Relaxed structures: Ni

In pure Ni, the spins of the Ni atoms were started parallel, alternating in sign from one plane of Ni to the next, or absent. The atoms, the lattice and the sizes of the moments relaxed in each state.

Ni (Fm-3m), spins ferromagnetic, relaxed in LDA (Quantum ESPRESSO):
{"group": "Fm-3m", "cell": {"a": 3.423}, "sites": [["Ni", "4a", 0, 0, 0]]}

Ni (Fm-3m), spins alternating (001) planes, relaxed in LDA (Quantum ESPRESSO):
{"group": "Fm-3m", "cell": {"a": 3.418}, "sites": [["Ni", "4a", 0, 0, 0]]}

Ni (Fm-3m), spins alternating (111) planes, relaxed in LDA (Quantum ESPRESSO):
{"group": "Fm-3m", "cell": {"a": 3.418}, "sites": [["Ni", "4a", 0, 0, 0]]}

Ni (Fm-3m), no spin, relaxed in LDA (Quantum ESPRESSO):
{"group": "Fm-3m", "cell": {"a": 3.418}, "sites": [["Ni", "4a", 0, 0, 0]]}
